Relaxed structures: Ba3HfTi2O9

In Ba3HfTi2O9, every Ti atom was replaced by Zr, Nb, Sn or Pb. Each began in the structure of Ba3HfTi2O9, and the atoms and the lattice relaxed within its symmetry.

Ba3HfSn2O9 (P4/mmm), held on the lattice of Ba3HfTi2O9, relaxed in PBE (VASP):
{"group": "P4/mmm", "cell": {"a": 4.096, "c": 12.33}, "sites": [["Ba", "1c", 0.5, 0.5, 0], ["Ba", "2h", 0.5, 0.5, 0.3321], ["Hf", "1b", 0, 0, 0.5], ["O", "1a", 0, 0, 0], ["O", "2e", 0, 0.5, 0.5], ["O", "2g", 0, 0, 0.3329], ["O", "4i", 0, 0.5, 0.1668], ["Sn", "2g", 0, 0, 0.1665]]}
